Magnetic moments of SrMnInF7 (C2/c)

The starting structure is that of BaCuInF7 (C2/c), with Cu replaced by Mn, and Ba replaced by Sr.

Method
VASP relaxed the atoms and the lattice in PBE+U, with PBE PAW potentials (F, Mn_pv, Sr_sv, In_d), a 520 eV cutoff, Gaussian smearing of 0.05 eV, U = 3.9 eV on Mn d and 4×4×4 k-points along the computed cell's own vectors. r2SCAN was run once at that geometry, with no U, from the same starting spins. The spins are collinear and spin–orbit coupling is left out, so no moment has an orbital part. An atom's moment is the part within a sphere round it, so the atoms' moments needn't add up to the cell's. In a test, such moments on V to Ni lay typically 0.2 to 0.4 μB from measured ordered moments. In a test, a search of spin orders like the one below ended with antiparallel spins for three in four known antiferromagnets, and with parallel ones for seven in eight ferromagnets.

Computing times, on virtual CPUs of a shared server
Method | k-points | Work | Runs | Total CPU time
PBE+U (VASP) | 4×4×4 | 1 cell of 20 atoms, relaxed | 5 | 2.9 h
r2SCAN (VASP) | 4×4×4 | 1 cell of 20 atoms, fixed geometry | 1 | 94 min
A total includes any relaxation, mostly from another method's geometry, and further runs for band edges, spin states, other properties or references, whose cells and meshes can differ.

The PBE+U formation energy is against the pure elements, each relaxed by the same method but with no U on Mn. It includes the fitted corrections of Wang et al. (2021) that the Materials Project uses: −0.462 eV for each F and −1.668 eV for each Mn. In a test on known compounds, such values lay typically 0.05 eV per atom from measured enthalpies, and over 0.18 in one case of ten. It doesn't show whether the crystal is stable against other compounds.

Results
Net spin moment of the 20-atom cell: PBE+U gives 0.00 μB, r2SCAN gives 0.00 μB
Formation energy: PBE+U gives −3.240 eV/atom
Volume: PBE+U gives 14.38 Å³ per atom

In PBE+U the state given has antiparallel spins that cancel, and a gap at the computed k-points. Its spins started with sizes of 5 μB on Mn. The crystal was first relaxed from a start with parallel spins, and one other pattern of signs was then tried at that geometry. That lay 1 meV per atom of Mn below the first state, so it was relaxed in its turn and is the one given. The first had parallel spins, with a net moment of 10.00 μB for this cell. So small a difference leaves the true order open. The relaxation kept the symmetry of the atoms and their starting spins. Any distortions of under 0.02 Å were then averaged out.

Structure
The crystal is monoclinic (C2/c). Its 20-atom cell in extended XYZ format, in Å:
20
Lattice="4.8597 -4.8665 -0.0584 4.8597 4.8665 -0.0584 -4.635 0 6.1354" pbc="T T T"
F 1.3 -1.106 1.181
F -1.018 1.106 4.248
F 3.785 1.106 4.838
F 6.102 -1.106 1.77
F 3.701 -3.73 1.475
F 1.383 3.73 4.543
F 5.813 1.038 -0.043
F -0.728 -1.038 6.061
F 3.495 -1.038 3.025
F 1.127 -3.372 3.061
F 3.445 3.372 -0.007
F 1.64 -3.372 6.025
F 1.589 1.038 2.993
F 3.957 3.372 2.958
Mn 2.43 -2.433 -0.029
Mn 0.112 2.433 3.038
Sr 1.383 -1.042 4.543
Sr 3.701 1.042 1.475
In -2.317 0 3.068
In 0 0 0

Spin moments in μB, in the same order of atoms:
PBE+U: 0.02 −0.02 0.02 −0.02 0.00 0.00 0.02 0.02 −0.02 0.00 0.00 0.00 −0.02 0.00 4.66 −4.66 0.00 0.00 0.00 0.00
r2SCAN: 0.03 −0.03 0.03 −0.03 0.00 0.00 0.03 0.03 −0.03 0.00 0.00 0.00 −0.03 0.00 4.60 −4.60 0.00 0.00 0.00 0.00